Relaxed structures: Au3In

In Au3In, every In atom was replaced by Pd, Ag, Pb or Bi. Each began in the structure of Au3In, and the atoms and the lattice relaxed within its symmetry.

Au3In (Pmmn), relaxed in PBE (SIESTA):
{"group": "Pmmn", "origin": 2, "cell": {"a": 4.826, "b": 6.095, "c": 5.258}, "sites": [["Au", "2b", 0.25, 0.75, 0.3294], ["Au", "4e", 0.25, 0.5015, 0.8354], ["In", "2a", 0.25, 0.25, 0.3355]]}

Au3Pd (Pmmn), relaxed in r2SCAN (VASP):
{"group": "Pmmn", "origin": 2, "cell": {"a": 4.789, "b": 5.745, "c": 4.915}, "sites": [["Au", "2b", 0.25, 0.75, 0.3346], ["Au", "4e", 0.25, 0.5002, 0.8301], ["Pd", "2a", 0.25, 0.25, 0.3303]]}

Au3Pd (Pmmn), relaxed in PBEsol (VASP):
{"group": "Pmmn", "origin": 2, "cell": {"a": 4.735, "b": 5.677, "c": 4.865}, "sites": [["Au", "2b", 0.25, 0.75, 0.3349], ["Au", "4e", 0.25, 0.5001, 0.8308], ["Pd", "2a", 0.25, 0.25, 0.331]]}

Au3Pd (Pmmn), relaxed in PBE (SIESTA):
{"group": "Pmmn", "origin": 2, "cell": {"a": 4.833, "b": 5.81, "c": 4.984}, "sites": [["Au", "2b", 0.25, 0.75, 0.336], ["Au", "4e", 0.25, 0.0004, 0.8298], ["Pd", "2a", 0.25, 0.25, 0.3296]]}

Au3Ag (Pmmn), relaxed in r2SCAN (VASP):
{"group": "Pmmn", "origin": 2, "cell": {"a": 4.801, "b": 5.838, "c": 5.008}, "sites": [["Ag", "2a", 0.25, 0.25, 0.3348], ["Au", "2b", 0.25, 0.75, 0.3318], ["Au", "4e", 0.25, 0, 0.8329]]}

Au3Ag (Pmmn), relaxed in PBEsol (VASP):
{"group": "Pmmn", "origin": 2, "cell": {"a": 4.751, "b": 5.75, "c": 4.951}, "sites": [["Ag", "2a", 0.25, 0.25, 0.3356], ["Au", "2b", 0.25, 0.75, 0.3331], ["Au", "4e", 0.25, 0.0003, 0.8341]]}

Au3Ag (Pmmn), relaxed in PBE (SIESTA):
{"group": "Pmmn", "origin": 2, "cell": {"a": 4.862, "b": 5.925, "c": 5.088}, "sites": [["Ag", "2a", 0.25, 0.25, 0.3343], ["Au", "2b", 0.25, 0.75, 0.3318], ["Au", "4e", 0.25, 0, 0.8327]]}

Au3Pb (Pmmn), relaxed in PBEsol (VASP):
{"group": "Pmmn", "origin": 2, "cell": {"a": 4.552, "b": 5.713, "c": 6.293}, "sites": [["Au", "2b", 0.25, 0.75, 0.2597], ["Au", "4e", 0.25, 0.5026, 0.8625], ["Pb", "2a", 0.25, 0.25, 0.4014]]}

Au3Pb (Pmmn), relaxed in PBE (SIESTA) (doubtful: it relaxed to a cell whose proportions differ from the given one's by over 8%):
{"group": "Pmmn", "origin": 2, "cell": {"a": 4.765, "b": 6.063, "c": 5.988}, "sites": [["Au", "2b", 0.25, 0.75, 0.2706], ["Au", "4e", 0.25, 0.0002, 0.8521], ["Pb", "2a", 0.25, 0.25, 0.3802]]}

Au3Bi (Pmmn), relaxed in r2SCAN (VASP):
{"group": "Pmmn", "origin": 2, "cell": {"a": 4.579, "b": 5.917, "c": 6.205}, "sites": [["Au", "2b", 0.25, 0.75, 0.2609], ["Au", "4e", 0.25, 0.5045, 0.8535], ["Bi", "2a", 0.25, 0.25, 0.3879]]}

Au3Bi (Pmmn), relaxed in PBE (SIESTA) (doubtful: it relaxed to a cell whose proportions differ from the given one's by over 8%):
{"group": "Pmmn", "origin": 2, "cell": {"a": 4.816, "b": 6.145, "c": 5.805}, "sites": [["Au", "2b", 0.25, 0.75, 0.2798], ["Au", "4e", 0.25, 0.0017, 0.8503], ["Bi", "2a", 0.25, 0.25, 0.3714]]}

Au3Pd (Pmmn), held on the lattice of Au3In, relaxed in r2SCAN (VASP):
{"group": "Pmmn", "origin": 2, "cell": {"a": 4.73, "b": 6.028, "c": 5.176}, "sites": [["Au", "2b", 0.25, 0.75, 0.3384], ["Au", "4e", 0.25, 0.501, 0.8298], ["Pd", "2a", 0.25, 0.25, 0.3299]]}

Au3Pd (Pmmn), held on the lattice of Au3In, relaxed in PBEsol (VASP):
{"group": "Pmmn", "origin": 2, "cell": {"a": 4.711, "b": 5.927, "c": 5.127}, "sites": [["Au", "2b", 0.25, 0.75, 0.3377], ["Au", "4e", 0.25, 0.5011, 0.8309], ["Pd", "2a", 0.25, 0.25, 0.3316]]}

Au3Pd (Pmmn), held on the lattice of Au3In, relaxed in PBE (SIESTA):
{"group": "Pmmn", "origin": 2, "cell": {"a": 4.827, "b": 6.093, "c": 5.258}, "sites": [["Au", "2b", 0.25, 0.75, 0.3386], ["Au", "4e", 0.25, 0.501, 0.8304], ["Pd", "2a", 0.25, 0.25, 0.3306]]}
